Relaxed structures: HfZrN2O

Films of HfZrN2O with (100) faces were cut to different thicknesses. Each has the bulk's composition, and bare surfaces. The in-plane lattice was held at the bulk's, and all atoms relaxed.

The (100) surface of HfZrN2O (I4mm), 4.0 Å film, relaxed in HSE06:
10
Lattice="3.9935 0 0 0 10.9468 0 0 0 14.9913" pbc="T T F"
N 0.018 4.732 6.487
N 0.018 10.135 6.522
Hf 2.014 5.468 6.636
O 2.014 7.416 6.593
Zr 2.014 9.376 6.662
Zr 0.018 3.903 8.33
O 0.018 1.943 8.399
Hf 0.018 10.941 8.355
N 2.014 4.662 8.469
N 2.014 10.206 8.504

The (100) surface of HfZrN2O (I4mm), 4.0 Å film, relaxed in PBEsol:
10
Lattice="3.9825 0 0 0 10.9209 0 0 0 14.9913" pbc="T T F"
N 0.018 4.719 6.484
N 0.018 10.12 6.525
Hf 2.009 5.45 6.632
O 2.009 7.394 6.619
Zr 2.009 9.357 6.66
Zr 0.018 3.896 8.332
O 0.018 1.934 8.372
Hf 0.018 10.91 8.359
N 2.009 4.659 8.466
N 2.009 10.179 8.507

The (100) surface of HfZrN2O (I4mm), 4.0 Å film, relaxed in r2SCAN:
10
Lattice="4.0013 0 0 0 10.9552 0 0 0 14.9913" pbc="T T F"
N 0.018 4.737 6.48
N 0.018 10.151 6.522
Hf 2.018 5.468 6.631
O 2.018 7.415 6.601
Zr 2.018 9.385 6.658
Zr 0.018 3.907 8.333
O 0.018 1.938 8.391
Hf 0.018 10.945 8.36
N 2.018 4.674 8.469
N 2.018 10.215 8.512

The (100) surface of HfZrN2O (I4mm), 6.0 Å film, relaxed in HSE06:
15
Lattice="3.9935 0 0 0 10.9468 0 0 0 16.9825" pbc="T T F"
N 0.018 4.77 6.511
O 2.014 7.418 6.455
N 0.018 10.087 6.517
Hf 2.014 5.474 6.576
Zr 2.014 9.373 6.57
O 0.018 1.94 8.491
Zr 0.018 3.911 8.491
N 2.014 4.803 8.491
N 2.014 10.086 8.491
Hf 0.018 10.924 8.491
Hf 2.014 5.474 10.406
Zr 2.014 9.373 10.413
N 0.018 4.77 10.471
O 2.014 7.418 10.528
N 0.018 10.087 10.465

The (100) surface of HfZrN2O (I4mm), 6.0 Å film, relaxed in PBEsol:
15
Lattice="3.9825 0 0 0 10.9209 0 0 0 16.9825" pbc="T T F"
N 0.018 4.752 6.512
O 2.009 7.396 6.477
N 0.018 10.076 6.519
Hf 2.009 5.456 6.579
Zr 2.009 9.355 6.57
O 0.018 1.93 8.491
Zr 0.018 3.903 8.491
N 2.009 4.803 8.491
N 2.009 10.059 8.491
Hf 0.018 10.893 8.491
Hf 2.009 5.456 10.404
Zr 2.009 9.355 10.412
N 0.018 4.752 10.471
O 2.009 7.396 10.506
N 0.018 10.076 10.464

The (100) surface of HfZrN2O (I4mm), 6.0 Å film, relaxed in r2SCAN:
15
Lattice="4.0013 0 0 0 10.9552 0 0 0 16.9825" pbc="T T F"
N 0.018 4.774 6.503
O 2.018 7.417 6.467
N 0.018 10.104 6.512
Hf 2.018 5.475 6.574
Zr 2.018 9.383 6.563
O 0.018 1.933 8.491
Zr 0.018 3.912 8.491
N 2.018 4.812 8.491
N 2.018 10.097 8.491
Hf 0.018 10.928 8.491
Hf 2.018 5.475 10.408
Zr 2.018 9.383 10.42
N 0.018 4.774 10.479
O 2.018 7.417 10.516
N 0.018 10.104 10.471

The (100) surface of HfZrN2O (I4mm), 8.0 Å film, relaxed in HSE06:
20
Lattice="3.9935 0 0 0 10.9468 0 0 0 18.9738" pbc="T T F"
N 0.018 4.778 6.489
O 2.014 7.419 6.527
N 0.018 10.084 6.513
Hf 2.014 5.477 6.599
Zr 2.014 9.372 6.606
O 0.018 1.941 8.392
Zr 0.018 3.898 8.411
Hf 0.018 10.939 8.432
N 2.014 4.75 8.486
N 2.014 10.125 8.505
N 0.018 4.652 10.469
Hf 2.014 5.465 10.542
N 0.018 10.223 10.488
O 2.014 7.414 10.582
Zr 2.014 9.371 10.563
Hf 0.018 0.003 12.375
O 0.018 1.945 12.447
Zr 0.018 3.899 12.368
N 2.014 4.61 12.461
N 2.014 10.252 12.484

The (100) surface of HfZrN2O (I4mm), 8.0 Å film, relaxed in PBEsol:
20
Lattice="3.9825 0 0 0 10.9209 0 0 0 18.9738" pbc="T T F"
N 0.018 4.764 6.49
N 0.018 10.07 6.518
Hf 2.009 5.458 6.604
O 2.009 7.398 6.56
Zr 2.009 9.354 6.611
O 0.018 1.931 8.387
Zr 0.018 3.89 8.414
Hf 0.018 10.909 8.437
N 2.009 4.744 8.488
N 2.009 10.102 8.51
N 0.018 4.642 10.464
Hf 2.009 5.448 10.537
N 0.018 10.204 10.486
O 2.009 7.391 10.587
Zr 2.009 9.35 10.56
O 0.018 1.937 12.414
Zr 0.018 3.893 12.363
Hf 0.018 10.919 12.37
N 2.009 4.609 12.456
N 2.009 10.224 12.483

The (100) surface of HfZrN2O (I4mm), 8.0 Å film, relaxed in r2SCAN:
20
Lattice="4.0013 0 0 0 10.9552 0 0 0 18.9738" pbc="T T F"
N 0.018 4.783 6.478
O 2.018 7.419 6.54
N 0.018 10.101 6.507
Hf 2.018 5.478 6.594
Zr 2.018 9.382 6.599
O 0.018 1.934 8.393
Zr 0.018 3.9 8.408
Hf 0.018 10.943 8.433
N 2.018 4.756 8.483
N 2.018 10.137 8.505
N 0.018 4.66 10.469
Hf 2.018 5.465 10.541
N 0.018 10.234 10.491
O 2.018 7.412 10.581
Zr 2.018 9.378 10.566
Hf 0.018 0 12.38
O 0.018 1.942 12.433
Zr 0.018 3.905 12.375
N 2.018 4.623 12.467
N 2.018 10.261 12.496
